Rb2Cu6SnGe (R3m)

Rb2Cu6SnGe was modelled from RbAu3Si (R3m) by replacing 50% of the Si by Sn in an ordered pattern, then replacing Si by Ge, then replacing Au by Cu.

We optimised the atoms and lattice with plane-wave r2SCAN in VASP, keeping the symmetry. We then ran revTPSS (VASP) and LDA (VASP) on the result. For comparison we relaxed it with PBEsol (GPAW).

Computing times, on virtual CPUs of a shared Intel Xeon server
Method | k-points | One run
r2SCAN (VASP) | 6×6×6 | not given
r2SCAN (GPAW) | 6×6×6 | 3 min on 8 CPUs
PBEsol (GPAW) | 6×6×6 | 3.3 min on 2 CPUs
LDA (VASP) | 6×6×6 | not given
revTPSS (VASP) | 6×6×6 | not given
r2SCAN-L (VASP) | 6×6×6 | not given
One run is the wall time to compute the 10-atom cell from scratch, at fixed geometry with those k-points, plus any analysis of its bands, orbitals and charges, which differs between methods.

The density of states is a broadened average over interpolated bands, and can be 20% or more from the value at the Fermi level itself.

The crystal is trigonal (R3m). Its primitive cell in JSON:
{"lattice_angstrom": [[-6.5527, 0.0, 0.0], [3.2763, -5.6748, 0.0], [0.0, 3.7832, 5.8562]], "species": ["Sn", "Ge", "Rb", "Rb", "Cu", "Cu", "Cu", "Cu", "Cu", "Cu"], "fractional": [[0.2895, 0.5789, 0.8684], [0.7992, 0.5984, 0.3976], [0.9872, 0.9743, 0.9615], [0.5152, 0.0304, 0.5457], [0.0339, 0.4495, 0.4834], [0.5623, 0.5172, 0.0795], [0.0339, 0.0677, 0.4834], [0.5623, 0.1245, 0.0795], [0.4156, 0.4495, 0.4834], [0.955, 0.5172, 0.0795]]}

Method | Formation energy (eV/atom) | Volume per atom (Å³) | Density of states at E_F (states/eV per atom)
r2SCAN | 0.188 | 21.78 | 0.21
PBEsol | 0.225 | 21.17 | 0.31
revTPSS | n/a | n/a | 0.29
LDA | n/a | n/a | 0.28

It has no band gap in r2SCAN. The machine-learned potential SevenNet-0 has no result, as it relaxes the crystal to another structure.

In r2SCAN it is unstable against its elements.